Relaxed structures: CaSbS3

In CaSbS3, every S atom was replaced by O, Se or Te. Each began in the structure of CaSbS3, and the atoms and the lattice relaxed within its symmetry.

CaSbS3 (R-3), relaxed in LDA (SIESTA):
{"group": "R-3", "cell": {"a": 6.619, "c": 19.351}, "sites": [["Ca", "6c", 0, 0, 0.1538], ["S", "18f", 0.0019, 0.7056, 0.7405], ["Sb", "6c", 0, 0, 0.4286]]}

CaSbO3 (R-3), unstable to distortion according to a learned potential, relaxed in r2SCAN+D3(BJ) (VASP):
{"group": "R-3", "cell": {"a": 5.748, "c": 14.576}, "sites": [["Ca", "6c", 0, 0, 0.1341], ["O", "18f", 0.0146, 0.2882, 0.2602], ["Sb", "6c", 0, 0, 0.3521]]}

CaSbO3 (R-3), unstable to distortion according to a learned potential, relaxed in rev-vdW-DF2 (VASP):
{"group": "R-3", "cell": {"a": 5.776, "c": 14.799}, "sites": [["Ca", "6c", 0, 0, 0.1348], ["O", "18f", 0.0161, 0.7242, 0.2587], ["Sb", "6c", 0, 0, 0.3514]]}

CaSbSe3 (R-3), relaxed in r2SCAN+D3(BJ) (VASP):
{"group": "R-3", "cell": {"a": 7.003, "c": 21.028}, "sites": [["Ca", "6c", 0, 0, 0.1672], ["Sb", "6c", 0, 0, 0.4339], ["Se", "18f", 0.0022, 0.6548, 0.5918]]}

CaSbSe3 (R-3), relaxed in rev-vdW-DF2 (VASP):
{"group": "R-3", "cell": {"a": 7.006, "c": 20.931}, "sites": [["Ca", "6c", 0, 0, 0.1694], ["Sb", "6c", 0, 0, 0.4329], ["Se", "18f", 0.0092, 0.3562, 0.5932]]}

CaSbTe3 (R-3), relaxed in rev-vdW-DF2 (VASP):
{"group": "R-3", "cell": {"a": 7.478, "c": 22.384}, "sites": [["Ca", "6c", 0, 0, 0.1749], ["Sb", "6c", 0, 0, 0.4362], ["Te", "18f", 0.0095, 0.3044, 0.9272]]}

CaSbTe3 (R-3), relaxed in LDA (SIESTA):
{"group": "R-3", "cell": {"a": 7.327, "c": 21.569}, "sites": [["Ca", "6c", 0, 0, 0.1711], ["Sb", "6c", 0, 0, 0.4345], ["Te", "18f", 0.017, 0.6446, 0.5975]]}

CaSbSe3 (R-3), held on the lattice of CaSbS3, relaxed in r2SCAN+D3(BJ) (VASP):
{"group": "R-3", "cell": {"a": 6.754, "c": 20.03}, "sites": [["Ca", "6c", 0, 0, 0.1668], ["Sb", "6c", 0, 0, 0.431], ["Se", "18f", 0.001, 0.6445, 0.5968]]}

CaSbSe3 (R-3), held on the lattice of CaSbS3, relaxed in rev-vdW-DF2 (VASP):
{"group": "R-3", "cell": {"a": 6.758, "c": 19.959}, "sites": [["Ca", "6c", 0, 0, 0.1666], ["Sb", "6c", 0, 0, 0.4301], ["Se", "18f", 0.0006, 0.6387, 0.5983]]}
